Relaxed structures: BN

In BN, one N atom in 18 was replaced by C, Si or P. All runs used one cell of 36 atoms, in which the atoms and the lattice relaxed.

C substituting for N in BN (P63mc), 1 in 18, spin-polarized, relaxed in PBE (VASP):
{"group": "R3m", "cell": {"a": 7.681, "c": 12.726}, "sites": [["B", "3a", 0, 0, 0.2788], ["B", "3a", 0, 0, 0.6121], ["B", "3a", 0, 0, 0.9452], ["B", "9b", 0.1099, 0.5549, 0.7802], ["B", "9b", 0.1103, 0.5551, 0.4452], ["B", "9b", 0.111, 0.2221, 0.4457], ["B", "18c", 0.0002, 0.334, 0.6123], ["C", "3a", 0, 0, 0.0687], ["N", "3a", 0, 0, 0.4035], ["N", "3a", 0, 0, 0.7365], ["N", "9b", 0.1095, 0.5547, 0.5687], ["N", "9b", 0.1098, 0.5549, 0.9043], ["N", "9b", 0.1111, 0.5555, 0.2367], ["N", "18c", 0.0001, 0.3343, 0.0699]]}

P substituting for N in BN (P63mc), 1 in 18, relaxed in PBE (VASP):
{"group": "R3m", "cell": {"a": 7.791, "c": 12.893}, "sites": [["B", "3a", 0, 0, 0.2794], ["B", "3a", 0, 0, 0.6122], ["B", "3a", 0, 0, 0.9295], ["B", "9b", 0.0847, 0.5424, 0.7843], ["B", "9b", 0.1089, 0.5544, 0.4439], ["B", "9b", 0.11, 0.555, 0.1117], ["B", "18c", 0.0004, 0.3336, 0.2793], ["N", "3a", 0, 0, 0.4039], ["N", "3a", 0, 0, 0.7362], ["N", "9b", 0.1059, 0.553, 0.9066], ["N", "9b", 0.1069, 0.5535, 0.5659], ["N", "9b", 0.1107, 0.5554, 0.2376], ["N", "18c", 0.0017, 0.339, 0.0705], ["P", "3a", 0, 0, 0.0698]]}
